Relaxed structures: NbMoSSe3

In NbMoSSe3, every Mo atom was replaced by Ti or W. Each began in the structure of NbMoSSe3, and the atoms and the lattice relaxed within its symmetry.

NbMoSSe3 (P3m1), relaxed in optPBE-vdW (VASP):
{"group": "P3m1", "cell": {"a": 3.379, "c": 13.122}, "sites": [["Mo", "1c", "2/3", "1/3", 0.2573], ["Nb", "1a", 0, 0, 0.7472], ["S", "1a", 0, 0, 0.3715], ["Se", "1a", 0, 0, 0.1291], ["Se", "1c", "2/3", "1/3", 0.6158], ["Se", "1c", "2/3", "1/3", 0.879]]}

NbMoSSe3 (P3m1), relaxed in LDA (Quantum ESPRESSO):
{"group": "P3m1", "cell": {"a": 3.284, "c": 12.401}, "sites": [["Mo", "1c", "2/3", "1/3", 0.257], ["Nb", "1a", 0, 0, 0.7478], ["S", "1a", 0, 0, 0.3763], ["Se", "1a", 0, 0, 0.123], ["Se", "1c", "2/3", "1/3", 0.6102], ["Se", "1c", "2/3", "1/3", 0.8856]]}

NbTiSSe3 (P3m1), relaxed in rVV10 (our DFT code):
{"group": "P3m1", "cell": {"a": 3.482, "c": 12.636}, "sites": [["Nb", "1a", 0, 0, 0.7459], ["S", "1a", 0, 0, 0.373], ["Se", "1a", 0, 0, 0.1272], ["Se", "1c", "2/3", "1/3", 0.6113], ["Se", "1c", "2/3", "1/3", 0.8807], ["Ti", "1c", "2/3", "1/3", 0.2619]]}

NbTiSSe3 (P3m1), relaxed in LDA (Quantum ESPRESSO):
{"group": "P3m1", "cell": {"a": 3.372, "c": 12.122}, "sites": [["Nb", "1a", 0, 0, 0.7461], ["S", "1a", 0, 0, 0.3758], ["Se", "1a", 0, 0, 0.1245], ["Se", "1c", "2/3", "1/3", 0.6081], ["Se", "1c", "2/3", "1/3", 0.8842], ["Ti", "1c", "2/3", "1/3", 0.2613]]}

NbTiSSe3 (P3m1), relaxed in HSE06+D3(BJ) (our DFT code):
{"group": "P3m1", "cell": {"a": 3.374, "c": 12.116}, "sites": [["Nb", "1a", 0, 0, 0.7465], ["S", "1a", 0, 0, 0.376], ["Se", "1a", 0, 0, 0.1242], ["Se", "1c", "2/3", "1/3", 0.6089], ["Se", "1c", "2/3", "1/3", 0.8843], ["Ti", "1c", "2/3", "1/3", 0.2601]]}

NbWSSe3 (P3m1), relaxed in r2SCAN+D3(BJ) (our DFT code):
{"group": "P3m1", "cell": {"a": 3.338, "c": 12.788}, "sites": [["Nb", "1a", 0, 0, 0.7474], ["S", "1a", 0, 0, 0.3733], ["Se", "1a", 0, 0, 0.127], ["Se", "1c", "2/3", "1/3", 0.6144], ["Se", "1c", "2/3", "1/3", 0.8808], ["W", "1c", "2/3", "1/3", 0.257]]}

NbWSSe3 (P3m1), relaxed in rVV10 (our DFT code):
{"group": "P3m1", "cell": {"a": 3.387, "c": 12.908}, "sites": [["Nb", "1a", 0, 0, 0.7473], ["S", "1a", 0, 0, 0.3743], ["Se", "1a", 0, 0, 0.1259], ["Se", "1c", "2/3", "1/3", 0.613], ["Se", "1c", "2/3", "1/3", 0.882], ["W", "1c", "2/3", "1/3", 0.2574]]}

NbWSSe3 (P3m1), relaxed in optPBE-vdW (VASP):
{"group": "P3m1", "cell": {"a": 3.375, "c": 13.17}, "sites": [["Nb", "1a", 0, 0, 0.7474], ["S", "1a", 0, 0, 0.3715], ["Se", "1a", 0, 0, 0.1289], ["Se", "1c", "2/3", "1/3", 0.6163], ["Se", "1c", "2/3", "1/3", 0.8787], ["W", "1c", "2/3", "1/3", 0.2572]]}

NbWSSe3 (P3m1), relaxed in LDA (Quantum ESPRESSO):
{"group": "P3m1", "cell": {"a": 3.283, "c": 12.462}, "sites": [["Nb", "1a", 0, 0, 0.7478], ["S", "1a", 0, 0, 0.3765], ["Se", "1a", 0, 0, 0.1228], ["Se", "1c", "2/3", "1/3", 0.6109], ["Se", "1c", "2/3", "1/3", 0.885], ["W", "1c", "2/3", "1/3", 0.2569]]}

NbWSSe3 (P3m1), relaxed in HSE06+D3(BJ) (our DFT code):
{"group": "P3m1", "cell": {"a": 3.275, "c": 12.315}, "sites": [["Nb", "1a", 0, 0, 0.7479], ["S", "1a", 0, 0, 0.378], ["Se", "1a", 0, 0, 0.1214], ["Se", "1c", "2/3", "1/3", 0.6098], ["Se", "1c", "2/3", "1/3", 0.8863], ["W", "1c", "2/3", "1/3", 0.2567]]}
